Relaxed structures: Ta2MoSi2

Films of Ta2MoSi2 with (100) faces were cut to different thicknesses. Each has the bulk's composition, and bare surfaces. Indices refer to the conventional cell of the ordered crystal (P4/mbm). The in-plane lattice was held at the bulk's, and all atoms relaxed.

The (100) surface of Ta2MoSi2 (P4/mbm), 6.5 Å film, relaxed in r2SCAN:
10
Lattice="6.5481 0 0 0 3.5405 0 0 0 18.4658" pbc="T T F"
Si 0.854 1.77 6.622
Ta 5.244 0 6.731
Mo 3.332 1.77 7.603
Si 5.786 1.77 8.469
Ta 1.155 0 8.697
Ta 4.429 0 9.769
Si 2.512 1.77 9.996
Mo 0.058 1.77 10.863
Ta 1.97 0 11.735
Si 4.128 1.77 11.844

The (100) surface of Ta2MoSi2 (P4/mbm), 6.5 Å film, relaxed in PBEsol:
10
Lattice="6.5282 0 0 0 3.5233 0 0 0 18.4658" pbc="T T F"
Si 0.858 1.762 6.624
Ta 5.22 0 6.737
Mo 3.319 1.762 7.611
Si 5.768 1.762 8.472
Ta 1.155 0 8.697
Ta 4.419 0 9.769
Si 2.504 1.762 9.994
Mo 0.055 1.762 10.855
Ta 1.956 0 11.729
Si 4.122 1.762 11.842

The (100) surface of Ta2MoSi2 (P4/mbm), 6.5 Å film, relaxed in r2SCAN+SOC:
10
Lattice="6.5453 0 0 0 3.5413 0 0 0 18.4658" pbc="T T F"
Si 0.854 1.771 6.622
Ta 5.246 0 6.732
Mo 3.328 1.771 7.602
Si 5.782 1.771 8.471
Ta 1.153 0 8.697
Ta 4.426 0 9.768
Si 2.509 1.771 9.995
Mo 0.056 1.771 10.864
Ta 1.974 0 11.734
Si 4.126 1.771 11.843

The (100) surface of Ta2MoSi2 (P4/mbm), 9.8 Å film, relaxed in r2SCAN:
15
Lattice="6.5481 0 0 0 3.5405 0 0 0 21.7299" pbc="T T F"
Si 0.805 1.77 6.617
Ta 5.19 0 6.719
Mo 3.283 1.77 7.592
Si 5.738 1.77 8.454
Ta 1.112 0 8.685
Ta 4.389 0 9.749
Si 2.429 1.77 10.006
Mo 0 1.77 10.865
Si 4.119 1.77 11.724
Ta 2.159 0 11.981
Ta 5.436 0 13.045
Si 0.81 1.77 13.276
Mo 3.265 1.77 14.138
Ta 1.358 0 15.011
Si 5.743 1.77 15.113

The (100) surface of Ta2MoSi2 (P4/mbm), 9.8 Å film, relaxed in PBEsol:
15
Lattice="6.5282 0 0 0 3.5233 0 0 0 21.7299" pbc="T T F"
Si 0.811 1.762 6.619
Ta 5.168 0 6.733
Mo 3.271 1.762 7.605
Si 5.725 1.762 8.463
Ta 1.116 0 8.686
Ta 4.376 0 9.75
Si 2.418 1.762 10.009
Mo 0 1.762 10.865
Si 4.11 1.762 11.721
Ta 2.153 0 11.979
Ta 5.412 0 13.044
Si 0.803 1.762 13.267
Mo 3.257 1.762 14.125
Ta 1.36 0 14.997
Si 5.717 1.762 15.111

The (100) surface of Ta2MoSi2 (P4/mbm), 9.8 Å film, relaxed in r2SCAN+SOC:
15
Lattice="6.5453 0 0 0 3.5413 0 0 0 21.7299" pbc="T T F"
Si 0.805 1.771 6.617
Ta 5.192 0 6.722
Mo 3.278 1.771 7.594
Si 5.734 1.771 8.456
Ta 1.111 0 8.686
Ta 4.385 0 9.751
Si 2.427 1.771 10.006
Mo 0 1.771 10.865
Si 4.119 1.771 11.724
Ta 2.16 0 11.979
Ta 5.434 0 13.044
Si 0.811 1.771 13.274
Mo 3.267 1.771 14.135
Ta 1.353 0 15.008
Si 5.741 1.771 15.113

The (100) surface of Ta2MoSi2 (P4/mbm), 13.1 Å film, relaxed in r2SCAN:
20
Lattice="6.5481 0 0 0 3.5405 0 0 0 24.994" pbc="T T F"
Si 0.825 1.77 6.604
Ta 5.217 0 6.719
Mo 3.302 1.77 7.588
Si 5.765 1.77 8.45
Ta 1.144 0 8.675
Ta 4.407 0 9.741
Si 2.45 1.77 10.004
Mo 0.029 1.77 10.853
Si 4.147 1.77 11.711
Ta 2.181 0 11.971
Ta 5.455 0 13.023
Si 0.873 1.77 13.283
Mo 3.303 1.77 14.141
Si 5.724 1.77 14.99
Ta 1.133 0 15.253
Ta 4.418 0 16.319
Si 2.491 1.77 16.544
Mo 0.028 1.77 17.406
Ta 1.943 0 18.275
Si 4.099 1.77 18.39

The (100) surface of Ta2MoSi2 (P4/mbm), 13.1 Å film, relaxed in PBEsol:
20
Lattice="6.5282 0 0 0 3.5233 0 0 0 24.994" pbc="T T F"
Si 0.827 1.762 6.61
Ta 5.192 0 6.737
Mo 3.289 1.762 7.607
Si 5.751 1.762 8.464
Ta 1.147 0 8.679
Ta 4.393 0 9.747
Si 2.437 1.762 10.011
Mo 0.027 1.762 10.856
Si 4.137 1.762 11.715
Ta 2.176 0 11.972
Ta 5.441 0 13.022
Si 0.873 1.762 13.279
Mo 3.291 1.762 14.138
Si 5.701 1.762 14.983
Ta 1.129 0 15.247
Ta 4.411 0 16.315
Si 2.486 1.762 16.53
Mo 0.025 1.762 17.387
Ta 1.928 0 18.257
Si 4.091 1.762 18.384

The (100) surface of Ta2MoSi2 (P4/mbm), 13.1 Å film, relaxed in r2SCAN+SOC:
20
Lattice="6.5453 0 0 0 3.5413 0 0 0 24.994" pbc="T T F"
Si 0.824 1.771 6.607
Ta 5.219 0 6.722
Mo 3.298 1.771 7.59
Si 5.761 1.771 8.453
Ta 1.142 0 8.676
Ta 4.403 0 9.743
Si 2.448 1.771 10.004
Mo 0.029 1.771 10.854
Si 4.147 1.771 11.711
Ta 2.182 0 11.97
Ta 5.455 0 13.024
Si 0.874 1.771 13.283
Mo 3.301 1.771 14.14
Si 5.721 1.771 14.99
Ta 1.13 0 15.251
Ta 4.415 0 16.318
Si 2.488 1.771 16.541
Mo 0.026 1.771 17.404
Ta 1.946 0 18.272
Si 4.097 1.771 18.387
